Relaxed structures: TiHf2NbO8

In TiHf2NbO8, one Hf atom in 4 (site 2 of 2) was replaced by Zr, Er or Ta. All runs used one cell of 24 atoms, in which the atoms and the lattice relaxed.

TiHf2NbO8 (Pmm2), relaxed in PBEsol:
{"group": "Pmm2", "cell": {"a": 3.89, "b": 3.992, "c": 9.891}, "sites": [["Hf", "1c", 0.5, 0, 0.2475], ["Hf", "1d", 0.5, 0.5, 0.5122], ["Nb", "1a", 0, 0, 0.9754], ["O", "1a", 0, 0, 0.1899], ["O", "1a", 0, 0, 0.7756], ["O", "1b", 0, 0.5, 0.5618], ["O", "1b", 0, 0.5, 0.9678], ["O", "1c", 0.5, 0, 0.0215], ["O", "1c", 0.5, 0, 0.4581], ["O", "1d", 0.5, 0.5, 0.2963], ["O", "1d", 0.5, 0.5, 0.7302], ["Ti", "1b", 0, 0.5, 0.7637]]}

Zr substituting for Hf (site 2 of 2) in TiHf2NbO8 (Pmm2), 1 in 4, relaxed in PBEsol:
24
Lattice="-3.9935 3.8909 0 3.9935 3.8909 0 0 -3.8909 -9.9096" pbc="T T T"
Nb 0 0 -9.66
Nb 0 3.891 -9.66
O -1.997 0 -9.586
O 1.997 0 -9.586
O 0 -0.007 -7.685
O 0 3.897 -7.685
Ti -1.997 0 -7.568
Ti 1.997 0 -7.568
O -1.991 1.945 -7.236
O 1.991 1.945 -7.236
O -1.997 0 -5.57
O 1.997 0 -5.57
Hf -1.995 1.945 -5.082
Hf 1.995 1.945 -5.082
O 0 5.836 -4.553
O 0 1.945 -4.542
O -1.991 1.945 -2.947
O 1.991 1.945 -2.947
Hf 0 1.945 -2.454
Zr 0 5.836 -2.455
O 0 0.004 -1.872
O 0 3.887 -1.872
O 0 1.945 -0.211
O 0 5.836 -0.196

Er substituting for Hf (site 2 of 2) in TiHf2NbO8 (Pmm2), 1 in 4, spin-polarized, relaxed in PBEsol:
24
Lattice="-3.9017 3.9341 -0.0649 3.9017 3.9341 -0.0649 0 -3.7635 -10.2581" pbc="T T T"
Nb -0.014 0.067 -10.166
Nb -0.014 3.999 -10.249
O -1.966 0.089 -9.781
O 1.938 0.089 -9.781
O -0.014 0.174 -8.163
O -0.014 4.186 -8.228
Ti -1.968 0.326 -7.739
Ti 1.94 0.326 -7.739
O -1.927 2.156 -7.459
O 1.899 2.156 -7.459
O -1.943 0.238 -5.844
O 1.916 0.238 -5.844
Hf -1.959 2.2 -5.289
Hf 1.931 2.2 -5.289
O -0.014 -1.56 -4.747
O -0.014 2.477 -4.708
O -1.872 1.623 -3.273
O 1.844 1.623 -3.273
Er -0.014 5.783 -2.657
Hf -0.014 1.869 -2.601
O -0.014 3.745 -1.883
O -0.014 -0.03 -1.811
O -0.014 5.812 -0.265
O -0.014 1.884 -0.246

Ta substituting for Hf (site 2 of 2) in TiHf2NbO8 (Pmm2), 1 in 4, relaxed in PBEsol:
24
Lattice="-3.9859 3.8983 0 3.9859 3.8983 0 0 -3.8983 -9.7418" pbc="T T T"
O -1.993 0 -9.484
Nb 0 -0.004 -9.464
O 1.993 0 -9.484
Nb 0 3.902 -9.464
Ti -1.993 0 -7.485
O 0 0.022 -7.507
Ti 1.993 0 -7.485
O 0 3.877 -7.507
O -2.008 1.949 -7.11
O 2.008 1.949 -7.11
O -1.993 0 -5.423
O 1.993 0 -5.423
Hf -1.983 1.949 -5.015
Hf 1.983 1.949 -5.015
O 0 1.949 -4.438
O 0 5.847 -4.393
O -2.041 1.949 -2.802
O 2.041 1.949 -2.802
Hf 0 1.949 -2.383
Ta 0 5.847 -2.398
O 0 -0.052 -1.954
O 0 3.951 -1.954
O 0 5.847 -0.303
O 0 1.949 -0.238
